Relaxed structures: C2Br3N

In C2Br3N at 3 GPa, every Br atom was replaced by F or Cl. Each began in the structure of C2Br3N, and the atoms and the lattice relaxed at 3 GPa within its symmetry.

C2Br3N (Cmc21), at 3 GPa, relaxed in LDA (CP2K):
{"group": "Cmc2_1", "cell": {"a": 6.773, "b": 6.794, "c": 9.577}, "sites": [["Br", "4a", 0, 0.2413, 0.4891], ["Br", "8b", 0.2345, 0.0036, 0.2236], ["C", "4a", 0, 0.0051, 0.6048], ["C", "4a", 0, 0.1662, 0.0184], ["N", "4a", 0, 0.3071, 0.9494]]}

C2F3N (Cmc21), at 3 GPa, relaxed in LDA (CP2K):
{"group": "Cmc2_1", "cell": {"a": 6.296, "b": 5.373, "c": 7.886}, "sites": [["C", "4a", 0, 0.0941, 0.1234], ["C", "4a", 0, 0.2972, 0.0008], ["F", "4a", 0, 0.1246, 0.5424], ["F", "8b", 0.1725, 0.1042, 0.2209], ["N", "4a", 0, 0.4534, 0.9004]]}

C2Cl3N (Cmc21), at 3 GPa, relaxed in LDA (CP2K):
{"group": "Cmc2_1", "cell": {"a": 6.52, "b": 6.439, "c": 9.109}, "sites": [["C", "4a", 0, 0.0015, 0.1092], ["C", "4a", 0, 0.1824, 0.0152], ["Cl", "4a", 0, 0.2252, 0.5007], ["Cl", "8b", 0.2212, 0.0122, 0.2211], ["N", "4a", 0, 0.3292, 0.9416]]}
